Relaxed structures: MoS2

Biaxial strain was applied to a sheet of MoS2 in its plane. Positive strain is tensile. Only the atoms relaxed in the strained cells.

A sheet of MoS2, -2.4% biaxial strain in its plane, relaxed in PBE (VASP):
3
Lattice="3.1066 0 0 -1.5533 2.6904 0 0 0 16.1307" pbc="T T F"
S 1.553 0.897 6.476
Mo 0 1.794 8.065
S 1.553 0.897 9.654

A sheet of MoS2, -1.2% biaxial strain in its plane, relaxed in PBE (VASP):
3
Lattice="3.1448 0 0 -1.5724 2.7235 0 0 0 16.1307" pbc="T T F"
S 1.572 0.908 6.49
Mo 0 1.816 8.065
S 1.572 0.908 9.641

A sheet of MoS2, +1.2% biaxial strain in its plane, relaxed in PBE (VASP):
3
Lattice="3.2212 0 0 -1.6106 2.7896 0 0 0 16.1307" pbc="T T F"
S 1.611 0.93 6.515
Mo 0 1.86 8.065
S 1.611 0.93 9.616

A sheet of MoS2, +2.4% biaxial strain in its plane, relaxed in PBE (VASP):
3
Lattice="3.2594 0 0 -1.6297 2.8227 0 0 0 16.1307" pbc="T T F"
S 1.63 0.941 6.527
Mo 0 1.882 8.065
S 1.63 0.941 9.604
